Relaxed structures: ZnCdSn2P3As

Biaxial strain was applied to ZnCdSn2P3As in the (001) plane. Positive strain is tensile. Indices refer to the conventional cell of the ordered crystal (P1). The atoms and the rest of the lattice relaxed, so that the only stress is the imposed one.

ZnCdSn2P3As (P1), relaxed in HSE06:
8
Lattice="2.8984 2.9177 5.7989 -2.9378 2.9167 5.7986 0.0138 -5.8567 0.0015" pbc="T T T"
Cd -0.005 -4.34 1.5
P 1.462 0.006 2.953
Sn -0.08 -1.451 4.343
P -1.551 0.055 5.74
As 1.458 2.849 5.742
Sn -0.095 1.432 7.261
P 1.313 -0.029 8.758
Zn -0.035 4.317 10.099

ZnCdSn2P3As (P1), -1% biaxial strain in the (001) plane, relaxed in HSE06:
8
Lattice="2.8691 2.8884 5.8579 -2.9085 2.8874 5.8578 0.0136 -5.7984 0.0017" pbc="T T T"
Cd -0.005 -4.295 1.516
P 1.448 0.01 2.983
Sn -0.079 -1.437 4.388
P -1.541 0.055 5.799
As 1.449 2.819 5.8
Sn -0.095 1.418 7.334
P 1.299 -0.033 8.847
Zn -0.035 4.273 10.201

ZnCdSn2P3As (P1), -1% biaxial strain in the (001) plane, relaxed in PBEsol:
8
Lattice="2.8441 2.8663 5.8414 -2.8846 2.8663 5.8416 0.0145 -5.7515 -0.0001" pbc="T T T"
Cd -0.004 -4.252 1.517
P 1.437 0.041 2.978
Sn -0.079 -1.427 4.379
P -1.562 0.062 5.777
As 1.476 2.792 5.78
Sn -0.096 1.412 7.31
P 1.278 -0.061 8.826
Zn -0.034 4.234 10.165

ZnCdSn2P3As (P1), -1% biaxial strain in the (001) plane, relaxed in r2SCAN:
8
Lattice="2.8614 2.8828 5.8605 -2.9038 2.8831 5.8613 0.015 -5.7848 -0.0001" pbc="T T T"
Cd -0.005 -4.281 1.518
P 1.45 0.026 2.989
Sn -0.079 -1.435 4.392
P -1.553 0.064 5.795
As 1.462 2.807 5.798
Sn -0.096 1.419 7.336
P 1.285 -0.046 8.856
Zn -0.037 4.263 10.204

ZnCdSn2P3As (P1), +1% biaxial strain in the (001) plane, relaxed in HSE06:
8
Lattice="2.9275 2.9472 5.7392 -2.9669 2.9462 5.7388 0.0139 -5.9155 0.0014" pbc="T T T"
Cd -0.006 -4.384 1.484
P 1.476 0.002 2.922
Sn -0.08 -1.465 4.298
P -1.561 0.054 5.681
As 1.466 2.879 5.682
Sn -0.096 1.447 7.187
P 1.328 -0.024 8.667
Zn -0.035 4.361 9.995

ZnCdSn2P3As (P1), +1% biaxial strain in the (001) plane, relaxed in PBEsol:
8
Lattice="2.902 2.9246 5.7173 -2.9424 2.9246 5.717 0.0148 -5.8677 -0.0005" pbc="T T T"
Cd -0.004 -4.34 1.483
P 1.466 0.036 2.914
Sn -0.08 -1.455 4.284
P -1.582 0.061 5.654
As 1.493 2.851 5.656
Sn -0.097 1.44 7.156
P 1.307 -0.054 8.638
Zn -0.034 4.321 9.95

ZnCdSn2P3As (P1), +1% biaxial strain in the (001) plane, relaxed in r2SCAN:
8
Lattice="2.9197 2.9411 5.74 -2.962 2.9415 5.7403 0.0153 -5.9016 -0.0002" pbc="T T T"
Cd -0.005 -4.371 1.485
P 1.48 0.018 2.928
Sn -0.08 -1.462 4.3
P -1.574 0.064 5.675
As 1.478 2.866 5.679
Sn -0.097 1.447 7.186
P 1.316 -0.039 8.673
Zn -0.037 4.351 9.995

ZnCdSn2P3As (P1), +2% biaxial strain in the (001) plane, relaxed in HSE06:
8
Lattice="2.9566 2.9765 5.6785 -2.9961 2.9755 5.6779 0.014 -5.9741 0.0013" pbc="T T T"
Cd -0.006 -4.428 1.468
P 1.49 -0.002 2.891
Sn -0.081 -1.479 4.252
P -1.57 0.054 5.621
As 1.474 2.908 5.622
Sn -0.097 1.461 7.111
P 1.343 -0.019 8.576
Zn -0.035 4.404 9.89

ZnCdSn2P3As (P1), +2% biaxial strain in the (001) plane, relaxed in PBEsol:
8
Lattice="2.9309 2.9537 5.6535 -2.9713 2.9537 5.653 0.0149 -5.9258 -0.0006" pbc="T T T"
Cd -0.005 -4.385 1.466
P 1.481 0.032 2.882
Sn -0.081 -1.469 4.236
P -1.593 0.061 5.591
As 1.502 2.88 5.593
Sn -0.097 1.454 7.077
P 1.322 -0.05 8.542
Zn -0.033 4.365 9.839

ZnCdSn2P3As (P1), +2% biaxial strain in the (001) plane, relaxed in r2SCAN:
8
Lattice="2.9488 2.9703 5.6781 -2.9911 2.9707 5.6782 0.0154 -5.9601 -0.0003" pbc="T T T"
Cd -0.005 -4.415 1.468
P 1.494 0.015 2.896
Sn -0.081 -1.476 4.253
P -1.584 0.063 5.614
As 1.486 2.896 5.617
Sn -0.098 1.461 7.109
P 1.33 -0.035 8.58
Zn -0.037 4.395 9.887

ZnCdSn2P3As (P1), +2% biaxial strain in the (001) plane, other dimensions held, relaxed in HSE06:
8
Lattice="2.9563 2.9763 5.7992 -2.9964 2.9753 5.7989 0.014 -5.9741 0.0015" pbc="T T T"
Cd -0.006 -4.429 1.497
P 1.49 -0.004 2.952
Sn -0.082 -1.479 4.342
P -1.569 0.053 5.742
As 1.471 2.909 5.743
Sn -0.097 1.46 7.263
P 1.344 -0.018 8.756
Zn -0.036 4.405 10.102

ZnCdSn2P3As (P1), +2% biaxial strain in the (001) plane, other dimensions held, relaxed in PBEsol:
8
Lattice="2.9305 2.9534 5.7798 -2.9718 2.9534 5.7797 0.0149 -5.9258 -0.0003" pbc="T T T"
Cd -0.004 -4.386 1.497
P 1.481 0.031 2.945
Sn -0.082 -1.468 4.33
P -1.594 0.061 5.718
As 1.499 2.881 5.72
Sn -0.098 1.453 7.236
P 1.323 -0.05 8.73
Zn -0.034 4.366 10.061

ZnCdSn2P3As (P1), +2% biaxial strain in the (001) plane, other dimensions held, relaxed in r2SCAN:
8
Lattice="2.9483 2.9701 5.8012 -2.9916 2.9705 5.8018 0.0154 -5.9601 -0.0001" pbc="T T T"
Cd -0.005 -4.416 1.499
P 1.494 0.013 2.958
Sn -0.082 -1.476 4.345
P -1.585 0.063 5.738
As 1.484 2.896 5.741
Sn -0.098 1.46 7.264
P 1.331 -0.034 8.764
Zn -0.037 4.395 10.103
